Crystal record: LiAg2NiO3 (P1)

The starting structure is that of Li3MnO3 (P42/mnm), with Mn replaced by Ni, and the Li on one of its sites replaced by Ag.

VASP relaxed the atoms and the lattice in PBE+U, with PBE PAW potentials (Li_sv, O, Ni_pv, Ag), a 520 eV cutoff, Gaussian smearing of 0.05 eV, U = 6.2 eV on Ni d and 2×2×6 k-points along the computed cell's own vectors. r2SCAN was run once at that geometry, with no U, from the same starting spins. The spins are collinear and spin–orbit coupling is left out, so no moment has an orbital part. An atom's moment is the part within a sphere round it, so the atoms' moments needn't add up to the cell's. In a test, such moments on V to Ni lay typically 0.2 to 0.4 μB from measured ordered moments. In a test, a search of spin orders like the one below ended with antiparallel spins for three in four known antiferromagnets, and with parallel ones for seven in eight ferromagnets.

Computing times, on virtual CPUs of a shared Intel Xeon server
Method | k-points | Work | Runs | Total CPU time
PBE+U (VASP) | 2×2×6 | 1 cell of 28 atoms, relaxed | 57 | 60 h
r2SCAN (VASP) | 2×2×6 | 1 cell of 28 atoms, fixed geometry | 1 | 8 h
A total includes any relaxation, mostly from another method's geometry, and further runs for band edges, spin states, other properties or references, whose cells and meshes can differ.

In a metal, r2SCAN tends to overstate moments. The PBE+U formation energy is against the pure elements, each relaxed by the same method but with no U on Ni. It includes the fitted corrections of Wang et al. (2021) that the Materials Project uses: −0.687 eV for each O and −2.541 eV for each Ni. In a test on known compounds, such values lay typically 0.05 eV per atom from measured enthalpies, and over 0.18 in one case of ten. It doesn't show whether the crystal is stable against other compounds.

Property | Method and value
Net spin moment of the 28-atom cell | PBE+U gives 4.00 μB, r2SCAN gives 4.00 μB
Formation energy | PBE+U gives −0.823 eV/atom
Volume | PBE+U gives 13.41 Å³ per atom

In PBE+U the state given has parallel spins, and no gap or one of under 0.1 eV. Its spins started with sizes of 1 μB on Ni. The crystal was first relaxed from a start with parallel spins, and two other patterns of signs were then tried at that geometry. The first state was taken further. The nearest other had antiparallel spins that cancel, and lay 5 meV per atom of Ni above it. So small a difference leaves the true order open. While the symmetry was kept, the lowest of these states had partly filled d levels and no gap. So it was relaxed again with no symmetry, which lets the d orbitals fill otherwise. That lowered it by 21 meV per atom, and gave the structure and values here. The orders weren't compared again. Any distortions of under 0.02 Å were then averaged out. The crystal started in the space group P42/mnm and ended in P1. That change may belong to this one state at 0 K, and need not be seen in a sample. r2SCAN reached another spin state than PBE+U did.

The crystal is triclinic (P1). Its 28-atom cell in JSON:
{"lattice_angstrom": [[9.3955, -0.0143, -0.1619], [-0.0143, 9.3475, 0.2003], [-0.0743, 0.092, 4.2773]], "species": ["Li", "Li", "Li", "Li", "O", "O", "O", "O", "O", "O", "O", "O", "O", "O", "O", "O", "Ni", "Ni", "Ni", "Ni", "Ag", "Ag", "Ag", "Ag", "Ag", "Ag", "Ag", "Ag"], "fractional": [[0.8198, 0.825, 0.5496], [0.3232, 0.6764, 0.0516], [0.686, 0.319, 0.9025], [0.1844, 0.1822, 0.5803], [0.9029, 0.8986, 0.9464], [0.4088, 0.5979, 0.4579], [0.5915, 0.4077, 0.5394], [0.0916, 0.0863, 0.9279], [0.3072, 0.8857, 0.993], [0.6106, 0.8129, 0.4987], [0.1124, 0.6869, 0.9982], [0.8039, 0.6135, 0.5543], [0.1983, 0.3918, 0.5385], [0.8958, 0.3048, 0.9365], [0.3923, 0.1928, 0.5619], [0.6977, 0.1097, 0.9501], [0.3961, 0.3955, 0.514], [0.8953, 0.1011, 0.9445], [0.105, 0.8873, 0.967], [0.605, 0.6099, 0.5106], [0.6022, 0.8564, 0.9961], [0.3498, 0.8926, 0.4985], [0.8471, 0.6141, 0.0563], [0.1021, 0.6432, 0.5035], [0.8912, 0.3542, 0.4309], [0.1436, 0.3901, 0.0369], [0.6456, 0.1116, 0.4434], [0.3901, 0.1457, 0.0656]]}

Spin moments in μB, in the same order of atoms:
PBE+U: 0.00 0.00 0.00 0.00 −0.14 −0.07 −0.06 −0.03 −0.10 −0.10 −0.06 −0.06 −0.05 −0.08 −0.09 −0.06 1.26 1.29 1.32 1.28 −0.05 −0.04 −0.02 −0.02 −0.02 −0.02 −0.02 −0.03
r2SCAN: 0.00 0.00 0.00 0.00 0.08 0.10 0.11 0.12 0.07 0.01 0.01 0.07 0.07 0.00 0.00 0.06 0.74 0.72 0.72 0.74 0.02 0.07 0.06 0.02 0.01 0.05 0.05 0.01